Relaxed structures: CaMg2Bi2

Hydrostatic pressure was applied to CaMg2Bi2. The atoms and the lattice relaxed at each pressure.

CaMg2Bi2 (P-3m1), relaxed in WC (GPAW):
{"group": "P-3m1", "cell": {"a": 4.738, "c": 7.609}, "sites": [["Bi", "2d", "1/3", "2/3", 0.7622], ["Ca", "1a", 0, 0, 0], ["Mg", "2d", "1/3", "2/3", 0.3709]]}

CaMg2Bi2 (P-3m1), relaxed in r2SCAN-L (VASP):
{"group": "P-3m1", "cell": {"a": 4.735, "c": 7.671}, "sites": [["Bi", "2d", "1/3", "2/3", 0.7592], ["Ca", "1a", 0, 0, 0], ["Mg", "2d", "1/3", "2/3", 0.3733]]}

CaMg2Bi2 (P-3m1), at 0.5 GPa, relaxed in r2SCAN (VASP):
{"group": "P-3m1", "cell": {"a": 4.729, "c": 7.668}, "sites": [["Bi", "2d", "1/3", "2/3", 0.7578], ["Ca", "1a", 0, 0, 0], ["Mg", "2d", "1/3", "2/3", 0.3718]]}

CaMg2Bi2 (P-3m1), at 0.5 GPa, relaxed in PBEsol (VASP):
{"group": "P-3m1", "cell": {"a": 4.715, "c": 7.558}, "sites": [["Bi", "2d", "1/3", "2/3", 0.7632], ["Ca", "1a", 0, 0, 0], ["Mg", "2d", "1/3", "2/3", 0.371]]}

CaMg2Bi2 (P-3m1), at 0.5 GPa, relaxed in WC (GPAW):
{"group": "P-3m1", "cell": {"a": 4.72, "c": 7.57}, "sites": [["Bi", "2d", "1/3", "2/3", 0.7628], ["Ca", "1a", 0, 0, 0], ["Mg", "2d", "1/3", "2/3", 0.3708]]}

CaMg2Bi2 (P-3m1), at 0.5 GPa, relaxed in r2SCAN-L (VASP):
{"group": "P-3m1", "cell": {"a": 4.714, "c": 7.638}, "sites": [["Bi", "2d", "1/3", "2/3", 0.7594], ["Ca", "1a", 0, 0, 0], ["Mg", "2d", "1/3", "2/3", 0.3722]]}

CaMg2Bi2 (P-3m1), at 1 GPa, relaxed in r2SCAN (VASP):
{"group": "P-3m1", "cell": {"a": 4.712, "c": 7.632}, "sites": [["Bi", "2d", "1/3", "2/3", 0.7584], ["Ca", "1a", 0, 0, 0], ["Mg", "2d", "1/3", "2/3", 0.3717]]}

CaMg2Bi2 (P-3m1), at 1 GPa, relaxed in WC (GPAW):
{"group": "P-3m1", "cell": {"a": 4.703, "c": 7.533}, "sites": [["Bi", "2d", "1/3", "2/3", 0.7635], ["Ca", "1a", 0, 0, 0], ["Mg", "2d", "1/3", "2/3", 0.3708]]}

CaMg2Bi2 (P-3m1), at 1 GPa, relaxed in r2SCAN-L (VASP):
{"group": "P-3m1", "cell": {"a": 4.696, "c": 7.605}, "sites": [["Bi", "2d", "1/3", "2/3", 0.76], ["Ca", "1a", 0, 0, 0], ["Mg", "2d", "1/3", "2/3", 0.3727]]}

CaMg2Bi2 (P-3m1), at 2 GPa, relaxed in r2SCAN (VASP):
{"group": "P-3m1", "cell": {"a": 4.68, "c": 7.565}, "sites": [["Bi", "2d", "1/3", "2/3", 0.7594], ["Ca", "1a", 0, 0, 0], ["Mg", "2d", "1/3", "2/3", 0.3716]]}

CaMg2Bi2 (P-3m1), at 2 GPa, relaxed in WC (GPAW):
{"group": "P-3m1", "cell": {"a": 4.672, "c": 7.464}, "sites": [["Bi", "2d", "1/3", "2/3", 0.7646], ["Ca", "1a", 0, 0, 0], ["Mg", "2d", "1/3", "2/3", 0.3706]]}

CaMg2Bi2 (P-3m1), at 2 GPa, relaxed in r2SCAN-L (VASP):
{"group": "P-3m1", "cell": {"a": 4.663, "c": 7.541}, "sites": [["Bi", "2d", "1/3", "2/3", 0.761], ["Ca", "1a", 0, 0, 0], ["Mg", "2d", "1/3", "2/3", 0.3733]]}
